Relaxed structures: As4S3Se3

Biaxial strain was applied to a sheet of As4S3Se3 in its plane. Positive strain is tensile. Only the atoms relaxed in the strained cells.

A sheet of As4S3Se3, -1% biaxial strain in its plane, relaxed in PBE (GPAW):
10
Lattice="0 3.6484 0 -9.4049 0 0 0 0 18.641" pbc="T T F"
S -2.831 0 6.398
As -3.956 1.824 7.48
S -8.777 1.824 7.699
As -0.946 0 8.519
S -5.838 0 9.062
Se -2.646 1.824 9.578
As -7.687 1.824 9.805
Se -9.263 0 10.819
As -4.837 0 11.102
Se -6.146 1.824 12.251

A sheet of As4S3Se3, +1% biaxial strain in its plane, relaxed in PBE (GPAW):
10
Lattice="0 3.7221 0 -9.5949 0 0 0 0 18.641" pbc="T T F"
S -2.849 0 6.497
As -3.968 1.861 7.569
S -9.078 1.861 7.684
As -0.988 0 8.561
S -5.959 0 8.989
As -7.856 1.861 9.74
Se -2.661 1.861 9.663
Se -9.341 0 10.818
As -4.994 0 11.032
Se -6.303 1.861 12.16

A sheet of As4S3Se3, +2% biaxial strain in its plane, relaxed in PBE (GPAW):
10
Lattice="0 3.759 0 -9.6899 0 0 0 0 18.641" pbc="T T F"
S -2.86 0 6.541
As -3.975 1.879 7.607
S -9.226 1.879 7.681
As -1.008 0 8.579
S -6.015 0 8.959
As -7.941 1.879 9.711
Se -2.673 1.879 9.699
Se -9.382 0 10.814
As -5.069 0 11.004
Se -6.38 1.879 12.118
